Crystal record: Li3CuBr6 (R3)

Li3CuBr6 was derived from Li3AgF6 (R3) by replacing Ag by Cu, then replacing F by Br.

How was it computed?
HSE06: hybrid DFT (VASP), gave the structure
r2SCAN: meta-GGA DFT (VASP), relaxed for itself
PBEsol+U+D3(BJ): local-orbital DFT (SIESTA; U = 5 eV on Cu 3d), at the HSE06 geometry

Computing times, on virtual CPUs of a shared Intel Xeon server
Method | k-points | One run
HSE06 (VASP) | 3×3×3 | not given
r2SCAN (VASP) | 6×6×6 | not given
PBEsol+U+D3(BJ) (SIESTA) | 6×6×6 | 69 s on 4 CPUs
PBEsol+DMFT (w2dynamics) | 6×6×6 | not given
One run is the wall time to compute the 10-atom cell from scratch, at fixed geometry with those k-points, plus any analysis of its bands, orbitals and charges, which differs between methods. Semilocal runs correct the energies, forces and stresses of HSE06 (VASP) for a coarse k-mesh, and a single run's time leaves them out. DMFT's k-points and times are for primitive cells, which can have fewer atoms, and one run covers its bands and all the iterations of its loop.

The formation energy's elemental references include the Br2 molecule. The HSE06 k-mesh is coarse, which can put its gap about 0.05 eV off. The spins were started parallel, and another order may lie lower.

Where are the atoms?
The crystal is trigonal (R3). Its primitive cell in JSON:
{"lattice_angstrom": [[3.3318, 1.9236, 6.0647], [-3.3318, 1.9236, 6.0647], [0.0, -3.8472, 6.0647]], "species": ["Li", "Li", "Li", "Br", "Br", "Br", "Br", "Br", "Br", "Cu"], "fractional": [[0.9893, 0.9893, 0.9893], [0.7944, 0.7944, 0.7944], [0.5015, 0.5015, 0.5015], [0.0976, 0.7011, 0.3942], [0.7011, 0.3942, 0.0976], [0.3942, 0.0976, 0.7011], [0.2126, 0.5624, 0.9341], [0.5624, 0.9341, 0.2126], [0.9341, 0.2126, 0.5624], [0.3128, 0.3128, 0.3128]]}

What does the calculation predict?
Method | Band gap (eV) | Formation energy (eV/atom) | Spin moment per atom (μB) | Volume per atom (Å³)
HSE06 | 0.84 | −1.064 | 0.20 | 23.32
r2SCAN | 0.27 | −1.215 | 0.20 | 22.94
PBEsol+U+D3(BJ) | 0.06 | n/a | 0.20 | n/a

In HSE06 the valence edge is mainly Br p. The machine-learned potential SevenNet-0 has no result, as it relaxes the crystal to another structure. Dynamical mean-field theory (PBEsol+DMFT in w2dynamics; U = 9.4 eV and J = 0.98 eV on Cu d; a static U of 3 eV on Br p) describes the paramagnet at 600 K. Such results depend on U and J, and some true Mott insulators stay metals. The paramagnet is a Fermi liquid. It has a mass enhancement of 1.0 and no large unscreened d moment.